Relaxed structures: Ga3PAs2

One point defect at a time was put into Ga3PAs2: P vacancy; As vacancy (site 1 of 2); As vacancy (site 2 of 2). The perfect cell has 24 atoms. Its lattice was held, and the atoms relaxed.

A neutral P vacancy in Ga3PAs2 (P3m1), 24-atom cell, spin-polarized, relaxed in PBE (Quantum ESPRESSO):
{"group": "P3m1", "cell": {"a": 8.012, "c": 9.811}, "sites": [["As", "1b", "1/3", "2/3", 0.0785], ["As", "1c", "2/3", "1/3", 0.7495], ["As", "3d", 0.1588, 0.3176, 0.7405], ["As", "3d", 0.3296, 0.1648, 0.0937], ["Ga", "1a", 0, 0, 0.6029], ["Ga", "1b", "1/3", "2/3", 0.3359], ["Ga", "1c", "2/3", "1/3", 0.0069], ["Ga", "3d", 0.0052, 0.5026, 0.6674], ["Ga", "3d", 0.1641, 0.3283, 0.9964], ["Ga", "3d", 0.3401, 0.17, 0.3497], ["P", "3d", 0.0036, 0.5018, 0.4222]]}

A neutral As vacancy (site 1 of 2) in Ga3PAs2 (P3m1), 24-atom cell, relaxed in PBE (Quantum ESPRESSO):
{"group": "P3m1", "cell": {"a": 8.012, "c": 9.811}, "sites": [["As", "1c", "2/3", "1/3", 0.0879], ["As", "3d", 0.0042, 0.5021, 0.753], ["As", "3d", 0.1579, 0.3159, 0.0807], ["Ga", "1a", 0, 0, 0.9413], ["Ga", "1b", "1/3", "2/3", 0.6553], ["Ga", "1c", "2/3", "1/3", 0.3458], ["Ga", "3d", 0.0067, 0.5033, 0.009], ["Ga", "3d", 0.1646, 0.3292, 0.337], ["Ga", "3d", 0.3338, 0.1669, 0.6684], ["P", "1b", "1/3", "2/3", 0.41], ["P", "3d", 0.3298, 0.1649, 0.4229]]}

A neutral As vacancy (site 2 of 2) in Ga3PAs2 (P3m1), 24-atom cell, spin-polarized, relaxed in PBE (Quantum ESPRESSO):
{"group": "P3m1", "cell": {"a": 8.012, "c": 9.811}, "sites": [["As", "1b", "1/3", "2/3", 0.7449], ["As", "3d", 0.3303, 0.1652, 0.7497], ["As", "3d", 0.5024, 0.0047, 0.0808], ["Ga", "1a", 0, 0, 0.3595], ["Ga", "1b", "1/3", "2/3", 0.0041], ["Ga", "1c", "2/3", "1/3", 0.6652], ["Ga", "3d", 0.1658, 0.3315, 0.6585], ["Ga", "3d", 0.2986, 0.1493, 0.0069], ["Ga", "3d", 0.5023, 0.0046, 0.3328], ["P", "1c", "2/3", "1/3", 0.4178], ["P", "3d", 0.1683, 0.3366, 0.4119]]}
